SmYO2Br2 (Imma)

SmYO2Br2 was derived from SmOBr (P4/nmm) by replacing 50% of the Sm by Y in an ordered pattern.

The geometry is from PBEsol (420 eV cutoff) under symmetry constraints. Values from the hybrid HSE06 and the machine-learned potential SevenNet-0 follow a separate relaxation.

Computing times, on virtual CPUs of a shared AMD EPYC server
Method | k-points | One run
PBEsol | 6×6×6 | 70 s on 6 CPUs
HSE06 | 6×6×6 | 20 min on 16 CPUs
SevenNet-0 | n/a | under 1 s on 1 CPU
One run is the wall time to compute the 12-atom cell from scratch, at fixed geometry with those k-points, plus any analysis of its bands, orbitals and charges, which differs between methods.

The formation energy's elemental references include the Br2 molecule. PBEsol: Without U the 4f levels lie too near the Fermi level. HSE06: An open 4f shell can settle in one of several states, which need not be the lowest. Bulk SmYO2Br2 was computed with parallel spins. At its relaxed geometry under PBEsol, the lower of two antiparallel starts ends within 15 meV per magnetic atom, so the true order is left open.

Band gap (eV): PBEsol gives 0.00, HSE06 gives 3.46
Formation energy (eV/atom): PBEsol gives −2.891, SevenNet-0 gives −2.992
Spin moment per atom (μB): PBEsol gives 0.83, HSE06 gives 0.83
Volume per atom (Å³): PBEsol gives 20.42, HSE06 gives 22.76, SevenNet-0 gives 23.78

It has no band gap in PBEsol.

At 0 K, SevenNet-0 finds no imaginary vibration in a supercell of 48 atoms. Its PBEsol energy of mixing from SmOBr and YOBr in the P4/nmm structure is +15 meV/atom.

The crystal is orthorhombic (Imma). Its primitive cell in fractional coordinates:
a, b, c = 5.456, 5.425, 9.127 Å; α, β, γ = 107.29°, 107.39°, 90°
O 0.9965 0 0
O 0.5035 0.5 0
O 0.9965 0.5 0
O 0.5035 0 0
Br 0.0833 0.0833 0.6667
Br 0.5833 0.5833 0.6667
Br 0.4167 0.9167 0.3333
Br 0.9167 0.4167 0.3333
Y 0.8176 0.8176 0.1352
Y 0.6824 0.1824 0.8648
Sm 0.3219 0.3219 0.1437
Sm 0.1781 0.6781 0.8563